Magnetic moments of Li2V3SbO8 (R-3m)

The starting structure is Materials Project mp-756138.

Method
VASP relaxed the atoms and the lattice in PBE+U, with PBE PAW potentials (Li_sv, O, V_pv, Sb), a 520 eV cutoff, Gaussian smearing of 0.05 eV, U = 3.25 eV on V d and 4×4×4 k-points along the computed cell's own vectors. r2SCAN was run once at that geometry, with no U, from the same starting spins. The spins are collinear and spin–orbit coupling is left out, so no moment has an orbital part. An atom's moment is the part within a sphere round it, so the atoms' moments needn't add up to the cell's. In a test, such moments on V to Ni lay typically 0.2 to 0.4 μB from measured ordered moments. In a test, a search of spin orders like the one below ended with antiparallel spins for three in four known antiferromagnets, and with parallel ones for seven in eight ferromagnets.

Computing times, on virtual CPUs of a shared Intel Xeon server
Method | k-points | Work | Runs | Total CPU time
PBE+U (VASP) | 4×4×4 | 1 cell of 28 atoms, relaxed | 7 | 2.3 h
r2SCAN (VASP) | 4×4×4 | 1 cell of 28 atoms, fixed geometry | 1 | 52 min
A total includes any relaxation, mostly from another method's geometry, and further runs for band edges, spin states, other properties or references, whose cells and meshes can differ.

The PBE+U formation energy is against the pure elements, each relaxed by the same method but with no U on V. It includes the fitted corrections of Wang et al. (2021) that the Materials Project uses: −0.687 eV for each O and −1.700 eV for each V. In a test on known compounds, such values lay typically 0.05 eV per atom from measured enthalpies, and over 0.18 in one case of ten. It doesn't show whether the crystal is stable against other compounds.

Structure
The crystal is trigonal (R-3m). Its 28-atom cell in JSON:
{"lattice_angstrom": [[6.0328, 0.0, 0.0], [-3.0164, 5.2246, 0.0], [3.0164, -1.7415, 10.1213]], "species": ["Li", "Li", "Li", "Li", "O", "O", "O", "O", "O", "O", "O", "O", "O", "O", "O", "O", "O", "O", "O", "O", "V", "V", "V", "V", "V", "V", "Sb", "Sb"], "fractional": [[0.5656, 0.4344, 0.3032], [0.9344, 0.0656, 0.1968], [0.0656, 0.9344, 0.8032], [0.4344, 0.5656, 0.6968], [0.6327, 0.3673, 0.1019], [0.8673, 0.1327, 0.3981], [0.4054, 0.1408, 0.8763], [0.8592, 0.1408, 0.8763], [0.8592, 0.5946, 0.8763], [0.6408, 0.9054, 0.6237], [0.6408, 0.3592, 0.6237], [0.0946, 0.3592, 0.6237], [0.1327, 0.8673, 0.6019], [0.3673, 0.6327, 0.8981], [0.9054, 0.6408, 0.3763], [0.3592, 0.6408, 0.3763], [0.3592, 0.0946, 0.3763], [0.1408, 0.4054, 0.1237], [0.1408, 0.8592, 0.1237], [0.5946, 0.8592, 0.1237], [0.0, 0.5, 0.5], [0.0, 0.0, 0.5], [0.5, 0.0, 0.5], [0.5, 0.0, 0.0], [0.5, 0.5, 0.0], [0.0, 0.5, 0.0], [0.75, 0.25, 0.75], [0.25, 0.75, 0.25]]}

Spin moments in μB, in the same order of atoms:
PBE+U: 0.00 0.00 0.00 0.00 0.03 −0.03 0.02 0.02 0.02 −0.02 −0.02 −0.02 −0.03 0.03 −0.02 −0.02 −0.02 0.02 0.02 0.02 1.88 1.88 1.88 −1.88 −1.88 −1.88 0.00 0.00
r2SCAN: 0.00 0.00 0.00 0.00 0.04 −0.04 0.01 0.01 0.01 −0.01 −0.01 −0.01 −0.04 0.04 −0.01 −0.01 −0.01 0.01 0.01 0.01 1.83 1.83 1.83 −1.83 −1.83 −1.83 0.00 0.00

Results
Net spin moment of the 28-atom cell: PBE+U gives 0.00 μB, r2SCAN gives 0.00 μB
Formation energy: PBE+U gives −2.415 eV/atom
Volume: PBE+U gives 11.39 Å³ per atom

In PBE+U the state given has antiparallel spins that cancel, and a gap at the computed k-points. Its spins started with sizes of 3 μB on V. The cell was doubled to hold this order. The crystal was first relaxed from a start with parallel spins, and two other patterns of signs were then tried at that geometry. The lower lay 11 meV per atom of V below the first state, so it was relaxed in its turn and is the one given. The first had parallel spins, with a net moment of 12.00 μB for this cell. An order that wasn't tried may lie lower. The relaxation kept the symmetry of the atoms and their starting spins. Any distortions of under 0.02 Å were then averaged out.